Relaxed structures: V3Au

In V3Au, one V atom in 24 was replaced by Ag or Cd. All runs used one cell of 32 atoms, in which the atoms and the lattice relaxed.

Ag substituting for V in V3Au (Pm-3n), 1 in 24, relaxed in r2SCAN:
{"group": "I-4m2", "cell": {"a": 9.688, "c": 9.742}, "sites": [["Ag", "2a", 0, 0, 0], ["Au", "8i", 0, 0.2536, 0.3776], ["Au", "8i", 0, 0.2544, 0.8741], ["V", "2b", 0, 0, 0.5], ["V", "2c", 0, 0.5, 0.25], ["V", "2d", 0, 0.5, 0.75], ["V", "4e", 0, 0, 0.2693], ["V", "4f", 0, 0.5, 0.0011], ["V", "16j", 0.1253, 0.2495, 0.1253], ["V", "16j", 0.1257, 0.2473, 0.6256]]}

Ag substituting for V in V3Au (Pm-3n), 1 in 24, relaxed in PBEsol:
{"group": "I-4m2", "cell": {"a": 9.627, "c": 9.676}, "sites": [["Ag", "2a", 0, 0, 0], ["Au", "8i", 0, 0.2538, 0.8734], ["Au", "8i", 0, 0.254, 0.3774], ["V", "2b", 0, 0, 0.5], ["V", "2c", 0, 0.5, 0.25], ["V", "2d", 0, 0.5, 0.75], ["V", "4e", 0, 0, 0.2695], ["V", "4f", 0, 0.5, 0.5003], ["V", "16j", 0.1245, 0.2494, 0.1253], ["V", "16j", 0.1266, 0.2473, 0.6251]]}

Ag substituting for V in V3Au (Pm-3n), 1 in 24, relaxed in HSE06:
{"group": "I-4m2", "cell": {"a": 9.654, "c": 9.707}, "sites": [["Ag", "2a", 0, 0, 0], ["Au", "8i", 0, 0.2543, 0.3783], ["Au", "8i", 0, 0.2549, 0.8742], ["V", "2b", 0, 0, 0.5], ["V", "2c", 0, 0.5, 0.25], ["V", "2d", 0, 0.5, 0.75], ["V", "4e", 0, 0, 0.2726], ["V", "4f", 0, 0.5, 0.0019], ["V", "16j", 0.1255, 0.2487, 0.1253], ["V", "16j", 0.1258, 0.2476, 0.6261]]}

Cd substituting for V in V3Au (Pm-3n), 1 in 24, relaxed in r2SCAN:
{"group": "I-4m2", "cell": {"a": 9.702, "c": 9.766}, "sites": [["Au", "8i", 0, 0.2529, 0.3783], ["Au", "8i", 0, 0.2545, 0.8746], ["Cd", "2a", 0, 0, 0], ["V", "2b", 0, 0, 0.5], ["V", "2c", 0, 0.5, 0.25], ["V", "2d", 0, 0.5, 0.75], ["V", "4e", 0, 0, 0.2717], ["V", "4f", 0, 0.5, 0.0011], ["V", "16j", 0.1249, 0.2479, 0.6262], ["V", "16j", 0.1262, 0.2513, 0.1267]]}

Cd substituting for V in V3Au (Pm-3n), 1 in 24, relaxed in PBEsol:
{"group": "I-4m2", "cell": {"a": 9.642, "c": 9.697}, "sites": [["Au", "8i", 0, 0.2534, 0.3782], ["Au", "8i", 0, 0.2541, 0.8741], ["Cd", "2a", 0, 0, 0], ["V", "2b", 0, 0, 0.5], ["V", "2c", 0, 0.5, 0.25], ["V", "2d", 0, 0.5, 0.75], ["V", "4e", 0, 0, 0.2719], ["V", "4f", 0, 0.5, 0.5003], ["V", "16j", 0.1254, 0.2512, 0.1269], ["V", "16j", 0.1257, 0.2478, 0.6258]]}

Cd substituting for V in V3Au (Pm-3n), 1 in 24, relaxed in HSE06:
{"group": "I-4m2", "cell": {"a": 9.671, "c": 9.725}, "sites": [["Au", "8i", 0, 0.2531, 0.3787], ["Au", "8i", 0, 0.2547, 0.8743], ["Cd", "2a", 0, 0, 0], ["V", "2b", 0, 0, 0.5], ["V", "2c", 0, 0.5, 0.25], ["V", "2d", 0, 0.5, 0.75], ["V", "4e", 0, 0, 0.2746], ["V", "4f", 0, 0.5, 0.001], ["V", "16j", 0.1252, 0.2486, 0.6261], ["V", "16j", 0.1269, 0.2511, 0.1267]]}
